Relaxed structures: KSc2Br6

In KSc2Br6, every Br atom was replaced by Cl or I. Each began in the structure of KSc2Br6, and the atoms and the lattice relaxed within its symmetry.

KSc2Br6 (P-31m), relaxed in PBEsol (Quantum ESPRESSO):
{"group": "P-31m", "cell": {"a": 6.691, "c": 7.611}, "sites": [["Br", "6k", 0, 0.3534, 0.2952], ["K", "1a", 0, 0, 0], ["Sc", "2d", "1/3", "2/3", 0.5]]}

KSc2Cl6 (P-31m), relaxed in PBEsol (Quantum ESPRESSO):
{"group": "P-31m", "cell": {"a": 6.35, "c": 7.202}, "sites": [["Cl", "6k", 0, 0.3557, 0.2974], ["K", "1a", 0, 0, 0], ["Sc", "2d", "1/3", "2/3", 0.5]]}

KSc2I6 (P-31m), relaxed in PBEsol (Quantum ESPRESSO):
{"group": "P-31m", "cell": {"a": 7.224, "c": 8.142}, "sites": [["I", "6k", 0, 0.3515, 0.2926], ["K", "1a", 0, 0, 0], ["Sc", "2d", "1/3", "2/3", 0.5]]}

KSc2Cl6 (P-31m), held on the lattice of KSc2Br6, relaxed in r2SCAN (VASP):
{"group": "P-31m", "cell": {"a": 6.845, "c": 7.486}, "sites": [["Cl", "6k", 0, 0.3708, 0.3087], ["K", "1a", 0, 0, 0], ["Sc", "2d", "1/3", "2/3", 0.5]]}

KSc2Cl6 (P-31m), held on the lattice of KSc2Br6, relaxed in PBEsol (Quantum ESPRESSO):
{"group": "P-31m", "cell": {"a": 6.69, "c": 7.614}, "sites": [["Cl", "6k", 0, 0.3691, 0.3118], ["K", "1a", 0, 0, 0], ["Sc", "2d", "1/3", "2/3", 0.5]]}
